Crystal record: TiAlCu3 (R3m)

This crystal was modelled from TiCu4 (I4/m) by replacing 25% of the Cu by Al in an ordered pattern.

The geometry is from PBEsol (VASP, 500 eV cutoff) under symmetry constraints. Single-point runs followed with r2SCAN (GPAW). Values from the machine-learned potential MACE-MPA-0 follow a separate relaxation.

Computing times, on virtual CPUs of a shared Intel Xeon server
Method | k-points | One run
PBEsol (VASP) | 11×11×11 | not given
r2SCAN (GPAW) | 11×11×11 | 15 min on 8 CPUs
MACE-MPA-0 | n/a | under 1 s on 1 CPU
One run is the wall time to compute the 5-atom cell from scratch, at fixed geometry with those k-points, plus any analysis of its bands, orbitals and charges, which differs between methods.

The cell's proportions changed by 42% as it relaxed. A machine-learned potential finds that this structure, once disturbed, distorts and gains at least 17 meV per atom. The density of states is a broadened average over interpolated bands, and can be 20% or more from the value at the Fermi level itself. The spins were started parallel, and another order may lie lower.

The crystal is trigonal (R3m). Its primitive cell in extended XYZ format, in Å:
5
Lattice="-2.9273 2.1496 -2.0967 2.9273 -2.1496 -2.0967 -3.5007 -2.7225 2.0967" pbc="T T T"
Ti -3.496 -2.716 -2.097
Al -1.578 -2.149 0
Cu -1.932 -0.586 -2.097
Cu -3.919 -1.247 0
Cu 0.422 -1.47 -2.097

At 0 K, MACE-MPA-0 finds it unstable, with imaginary vibration in a supercell of 40 atoms (down to 58i cm⁻¹).

Formation energy (eV/atom): PBEsol gives −0.150, MACE-MPA-0 gives −0.137
Spin moment per atom (μB): PBEsol gives 0.04, r2SCAN gives 0.10
Volume per atom (Å³): PBEsol gives 13.00, MACE-MPA-0 gives 13.61
Bulk modulus (GPa): MACE-MPA-0 gives 122
Density of states within 0.4 eV of E_F (states/eV per atom): PBEsol gives 0.70, r2SCAN gives 0.53

It has no band gap in PBEsol, and the states at the Fermi level are mainly Ti d and Cu d.